CoAg (Pm-3m)

CoAg was modelled from CoAg (Cmmm; itself made from Pd by substitution) by relaxing it anew from the CsCl type structure.

Method
PBE: plane-wave DFT (Quantum ESPRESSO), gave the structure
PET-OMat-S: machine-learned potential, relaxed for itself
r2SCAN: meta-GGA DFT (VASP), at the PBE geometry
PBEsol: plane-wave DFT (VASP), relaxed for itself

Computing times, on virtual CPUs of a shared server
Method | k-points | One run
PBE (Quantum ESPRESSO) | 13×13×13 | 54 s on 2 CPUs
PBEsol (VASP) | 13×13×13 | not given
r2SCAN (VASP) | 13×13×13 | not given
PET-OMat-S | n/a | under 1 s on 1 CPU
One run is the wall time to compute the 2-atom cell from scratch, at fixed geometry with those k-points, plus any analysis of its bands, orbitals and charges, which differs between methods.

A machine-learned potential finds that this structure, once disturbed, distorts and gains at least 167 meV per atom. The density of states is a broadened average over interpolated bands, and can be 20% or more from the value at the Fermi level itself. The Fermi velocity is from interpolated bands, which at times puts it 10 to 20% too low. Bulk CoAg (CsCl type) was computed with parallel spins. At its relaxed geometry under PBE, the lower of two antiparallel starts ends about 80 meV per magnetic atom higher, and no other order was tried.

Structure
Cubic, Pm-3m (No. 221), with a = 3.071 Å
Co 1a (0, 0, 0)
Ag 1b (1/2, 1/2, 1/2)

Stability
At 0 K, PET-OMat-S finds it unstable against strain. In PBE another structure, of space group R-3m, lies 114 meV/atom lower.

Properties
Property | PBE | PET-OMat-S | r2SCAN | PBEsol
Formation energy (eV/atom) | 0.561 | 0.529 | n/a | 0.553
Spin moment per atom (μB) | 0.87 | n/a | 0.98 | 0.80
Volume per atom (Å³) | 14.48 | 14.44 | n/a | 13.60
Density of states at E_F (states/eV per atom) | 1.06 | n/a | 1.14 | 0.91
Mean Fermi velocity (10⁵ m/s) | 3.2 | n/a | 3.1 | 3.5

It has no band gap in PBE, and the states at the Fermi level are mainly Co d.